Relaxed structures: TaNbN2

The amount of S in TaNbN2 was varied, by putting it in place of one N atom in cells of 36, 16 and 8 atoms. In each cell the atoms and the lattice relaxed.

TaNbN2 (P-3m1), relaxed in SCAN (VASP):
{"group": "P-3m1", "cell": {"a": 2.92, "c": 5.884}, "sites": [["N", "2d", "1/3", "2/3", 0.24], ["Nb", "1b", 0, 0, 0.5], ["Ta", "1a", 0, 0, 0]]}

S substituting for N in TaNbN2 (P-3m1), 5.56% S, relaxed in r2SCAN (VASP):
{"group": "R3m", "cell": {"a": 8.824, "c": 17.757}, "sites": [["N", "3a", 0, 0, 0.3016], ["N", "3a", 0, 0, 0.9714], ["N", "9b", 0.2192, 0.1096, 0.1439], ["N", "9b", 0.2214, 0.1107, 0.8049], ["N", "9b", 0.2216, 0.4432, 0.1397], ["N", "18c", 0.0004, 0.3368, 0.6371], ["Nb", "9b", 0.0939, 0.547, 0.3923], ["Nb", "9b", 0.1095, 0.219, 0.3876], ["Nb", "9b", 0.111, 0.222, 0.056], ["S", "3a", 0, 0, 0.6401], ["Ta", "9b", 0.0992, 0.5496, 0.218], ["Ta", "9b", 0.1076, 0.5538, 0.8894], ["Ta", "9b", 0.1094, 0.2188, 0.8897]]}

S substituting for N in TaNbN2 (P-3m1), 5.56% S, relaxed in PBEsol (VASP):
{"group": "R3m", "cell": {"a": 8.76, "c": 17.662}, "sites": [["N", "3a", 0, 0, 0.3035], ["N", "3a", 0, 0, 0.9715], ["N", "9b", 0.2191, 0.1095, 0.1424], ["N", "9b", 0.2207, 0.1104, 0.8053], ["N", "9b", 0.2216, 0.4433, 0.1389], ["N", "18c", 0.0007, 0.3365, 0.6377], ["Nb", "9b", 0.0971, 0.5485, 0.3926], ["Nb", "9b", 0.1104, 0.2208, 0.3877], ["Nb", "9b", 0.111, 0.2219, 0.0558], ["S", "3a", 0, 0, 0.6398], ["Ta", "9b", 0.1008, 0.5504, 0.2179], ["Ta", "9b", 0.1095, 0.5548, 0.8893], ["Ta", "9b", 0.1102, 0.2204, 0.8898]]}

S substituting for N in TaNbN2 (P-3m1), 12.5% S, relaxed in r2SCAN (VASP):
{"group": "P3m1", "cell": {"a": 5.936, "c": 5.986}, "sites": [["N", "1b", "1/3", "2/3", 0.2473], ["N", "3d", 0.3369, 0.1685, 0.2437], ["N", "3d", 0.5005, 0.001, 0.7567], ["Nb", "1c", "2/3", "1/3", 0.5004], ["Nb", "3d", 0.1749, 0.3499, 0.4916], ["S", "1a", 0, 0, 0.7497], ["Ta", "1c", "2/3", "1/3", 0.9997], ["Ta", "3d", 0.1746, 0.3492, 0.009]]}

S substituting for N in TaNbN2 (P-3m1), 12.5% S, relaxed in PBEsol (VASP):
{"group": "P3m1", "cell": {"a": 5.893, "c": 5.952}, "sites": [["N", "1b", "1/3", "2/3", 0.2472], ["N", "3d", 0, 0.5, 0.7546], ["N", "3d", 0.337, 0.1685, 0.2463], ["Nb", "1c", "2/3", "1/3", 0.501], ["Nb", "3d", 0.1743, 0.3487, 0.4913], ["S", "1a", 0, 0, 0.7483], ["Ta", "1c", "2/3", "1/3", 0.9992], ["Ta", "3d", 0.1731, 0.3462, 0.0093]]}

S substituting for N in TaNbN2 (P-3m1), 25% S, relaxed in r2SCAN (VASP):
8
Lattice="2.9851 0 0 -1.4925 2.5851 0 0 0 12.3293" pbc="T T T"
N 0 1.723 1.327
Nb 0 0 2.807
S 1.493 0.862 4.629
Ta 0 0 6.449
N 0 1.723 7.857
Nb 0 0 9.331
N 1.493 0.862 10.834
Ta 0 0 12.247

S substituting for N in TaNbN2 (P-3m1), 25% S, relaxed in PBEsol (VASP):
8
Lattice="2.9627 0 0 -1.4814 2.5658 0 0 0 12.2506" pbc="T T T"
N 0 1.711 1.337
Nb 0 0 2.791
S 1.481 0.855 4.595
Ta 0 0 6.404
N 0 1.711 7.811
Nb 0 0 9.271
N 1.481 0.855 10.748
Ta 0 0 12.169

S substituting for N in TaNbN2 (P-3m1), 25% S, relaxed in SCAN (VASP):
8
Lattice="2.9819 0 0 -1.4909 2.5824 0 0 0 12.3711" pbc="T T T"
N 0 1.722 1.307
Nb 0 0 2.817
S 1.491 0.861 4.664
Ta 0 0 6.473
N 0 1.722 7.859
Nb 0 0 9.363
N 1.491 0.861 10.897
Ta 0 0 12.289
